Relaxed structures: SiC

In SiC, every C atom was replaced by Ge or Sn. Each began in the structure of SiC, and the atoms and the lattice relaxed within its symmetry.

SiC (P63mc), relaxed in r2SCAN0 (VASP):
{"group": "P6_3mc", "cell": {"a": 3.063, "c": 15.028}, "sites": [["C", "2a", 0, 0, 0.3744], ["C", "2b", "1/3", "2/3", 0.0415], ["C", "2b", "1/3", "2/3", 0.708], ["Si", "2a", 0, 0, 0.4997], ["Si", "2b", "1/3", "2/3", 0.1665], ["Si", "2b", "1/3", "2/3", 0.833]]}

SiGe (P63mc), relaxed in HSE06 (our DFT code):
{"group": "P6_3mc", "cell": {"a": 3.92, "c": 19.268}, "sites": [["Ge", "2a", 0, 0, 0.3744], ["Ge", "2b", "1/3", "2/3", 0.0418], ["Ge", "2b", "1/3", "2/3", 0.708], ["Si", "2a", 0, 0, 0.5], ["Si", "2b", "1/3", "2/3", 0.1664], ["Si", "2b", "1/3", "2/3", 0.8326]]}

SiGe (P63mc), relaxed in r2SCAN0 (VASP):
{"group": "P6_3mc", "cell": {"a": 3.892, "c": 19.164}, "sites": [["Ge", "2a", 0, 0, 0.3744], ["Ge", "2b", "1/3", "2/3", 0.0418], ["Ge", "2b", "1/3", "2/3", 0.708], ["Si", "2a", 0, 0, 0.5], ["Si", "2b", "1/3", "2/3", 0.1664], ["Si", "2b", "1/3", "2/3", 0.8326]]}

SiSn (P63mc), relaxed in HSE06 (our DFT code):
{"group": "P6_3mc", "cell": {"a": 4.244, "c": 20.847}, "sites": [["Si", "2a", 0, 0, 0.5], ["Si", "2b", "1/3", "2/3", 0.1664], ["Si", "2b", "1/3", "2/3", 0.8326], ["Sn", "2a", 0, 0, 0.3745], ["Sn", "2b", "1/3", "2/3", 0.0417], ["Sn", "2b", "1/3", "2/3", 0.708]]}

SiSn (P63mc), relaxed in r2SCAN0 (VASP):
{"group": "P6_3mc", "cell": {"a": 4.21, "c": 20.711}, "sites": [["Si", "2a", 0, 0, 0.4999], ["Si", "2b", "1/3", "2/3", 0.1663], ["Si", "2b", "1/3", "2/3", 0.8326], ["Sn", "2a", 0, 0, 0.3745], ["Sn", "2b", "1/3", "2/3", 0.0417], ["Sn", "2b", "1/3", "2/3", 0.708]]}
